Crystal record: MoB2 (I41/amd)

MoB2 was built from TaB2 (I41/amd) by replacing Ta by Mo.

Method
Our DFT code relaxed the cell in r2SCAN, with our DFT code's soft PAW datasets, plane waves to 500 eV, Gaussian smearing of 0.1 eV. A copy was also relaxed with PBEsol (our DFT code).

Computing times, on virtual CPUs of a shared AMD EPYC server
Method | k-points | One run
r2SCAN (our DFT code) | 11×11×11 | 23 s on 1 CPU
PBEsol (our DFT code) | 11×11×11 | 20 s on 1 CPU
LAK (VASP) | 11×11×11 | not given
One run is the wall time to compute the 6-atom cell from scratch, at fixed geometry with those k-points, plus any analysis of its bands, orbitals and charges, which differs between methods.

The plasma energy is the unscreened one, from the bands' slopes on the Fermi surface, which was sampled on a fine grid of its own, and not on the k-mesh. It is not the plasmon's energy, which is shifted by transitions between bands. Among metals that have been measured, Drude fits to optical data mostly come within 10% of such values for simple and noble metals. They are up to about 40% lower for transition metals and their compounds, and lower still for strongly correlated ones. The mean over directions is a root mean square. The resistivity is only the part that phonons cause in a perfect, ordered crystal, by the Boltzmann equation with harmonic phonons and no thermal expansion. In tests, half of 74 compounds measured 1.1 to 2 times r2SCAN's value, or 1.2 to 2.1 times PBEsol's, in part from their defects. A quarter measured more, carbides often several times as much, and a few about a third less than was computed. With a mean free path under about 3 nm a real metal's resistivity begins to saturate. That is left out, and may be why PBEsol puts titanium's and vanadium's about 25% high. Vanadium's is 60% high in r2SCAN, which makes its coupling too strong. The mean over directions is the inverse of the mean conductivity, and is near a polycrystal's value.

Structure
The crystal is tetragonal (I41/amd). Its primitive cell in POSCAR format:
MoB2
1.0
0 -3.1041 0
-3.1041 0 0
1.5521 -1.5521 -5.3987
B Mo
4 2
Direct
0.9155 0.0845 0.169
0.8345 0.6655 0.331
0.6655 0.8345 0.669
0.0845 0.9155 0.831
0.25 0.25 0.5
0.5 0.5 0

Properties
Property | r2SCAN | PBEsol
Formation energy (eV/atom) | −0.278 | −0.351
Volume per atom (Å³) | 8.67 | 8.58
Resistivity from phonons at 300 K (mean over directions), in μΩ cm | 32.65 | 25.25
Drude plasma energy (mean over directions), in eV | 7.22 | 7.16

It has no band gap in r2SCAN, and the states at the Fermi level are mainly Mo d.

Experiment
A sample of this composition has been made, with a cell that fits R-3m (quoted by Quan et al., 2021).

Stability
At 0 K, r2SCAN finds no imaginary vibration in a supercell of 384 atoms.